Relaxed structures: Sn3Te4

In Sn3Te4, every Sn atom was replaced by Ti, Zr or Pb. Each began in the structure of Sn3Te4, and the atoms and the lattice relaxed within its symmetry.

Sn3Te4 (R-3m), relaxed in rev-vdW-DF2 (VASP):
{"group": "R-3m", "cell": {"a": 4.31, "c": 42.029}, "sites": [["Sn", "3a", 0, 0, 0], ["Sn", "6c", 0, 0, 0.24], ["Te", "6c", 0, 0, 0.1331], ["Te", "6c", 0, 0, 0.3776]]}

Ti3Te4 (R-3m), spin-polarized, unstable to distortion according to a learned potential, relaxed in rev-vdW-DF2 (VASP):
{"group": "R-3m", "cell": {"a": 3.824, "c": 41.315}, "sites": [["Te", "6c", 0, 0, 0.1266], ["Te", "6c", 0, 0, 0.3758], ["Ti", "3a", 0, 0, 0], ["Ti", "6c", 0, 0, 0.2465]]}

Zr3Te4 (R-3m), unstable to distortion according to a learned potential, relaxed in rev-vdW-DF2 (VASP):
{"group": "R-3m", "cell": {"a": 3.879, "c": 43.772}, "sites": [["Te", "6c", 0, 0, 0.1295], ["Te", "6c", 0, 0, 0.3769], ["Zr", "3a", 0, 0, 0], ["Zr", "6c", 0, 0, 0.2453]]}

Ti3Te4 (R-3m), held on the lattice of Sn3Te4, spin-polarized, relaxed in rev-vdW-DF2 (VASP):
{"group": "R-3m", "cell": {"a": 4.31, "c": 42.019}, "sites": [["Te", "6c", 0, 0, 0.1072], ["Te", "6c", 0, 0, 0.3686], ["Ti", "3a", 0, 0, 0], ["Ti", "6c", 0, 0, 0.2589]]}
